Relaxed structures: GdScGe

Films of GdScGe were cut with (001) or (100) faces. Each has the bulk's composition, and bare surfaces. The in-plane lattice was held at the bulk's, and all atoms relaxed.

The (001) surface of GdScGe (I4/mmm), 15.5 Å film, spin-polarized, relaxed in PBEsol:
12
Lattice="4.1931 0 0 0 4.1931 0 0 0 26.3026" pbc="T T F"
Gd 2.097 2.097 6.595
Ge 0 0 7.275
Sc 2.097 0 9.251
Sc 0 2.097 9.251
Ge 0 0 11.211
Gd 2.097 2.097 12.045
Gd 0 0 14.258
Ge 2.097 2.097 15.091
Sc 2.097 0 17.051
Sc 0 2.097 17.051
Ge 2.097 2.097 19.028
Gd 0 0 19.707

The (100) surface of GdScGe (I4/mmm), 8.4 Å film, spin-polarized, relaxed in PBEsol:
24
Lattice="15.548 0 0 0 4.1931 0 0 0 19.2897" pbc="T T F"
Sc 7.774 0 6.213
Sc 0 0 6.451
Gd 4.852 2.097 6.485
Gd 10.696 2.097 6.485
Ge 1.922 2.097 6.822
Ge 13.626 2.097 6.822
Ge 5.829 0 8.328
Ge 9.719 0 8.328
Sc 7.774 2.097 8.34
Sc 0 2.097 8.748
Gd 2.721 0 8.761
Gd 12.827 0 8.761
Sc 7.774 0 10.541
Gd 5.053 2.097 10.529
Gd 10.495 2.097 10.529
Sc 0 0 10.95
Ge 1.945 2.097 10.961
Ge 13.603 2.097 10.961
Ge 5.852 0 12.467
Ge 9.696 0 12.467
Gd 2.922 0 12.804
Gd 12.626 0 12.804
Sc 7.774 2.097 12.839
Sc 0 2.097 13.077
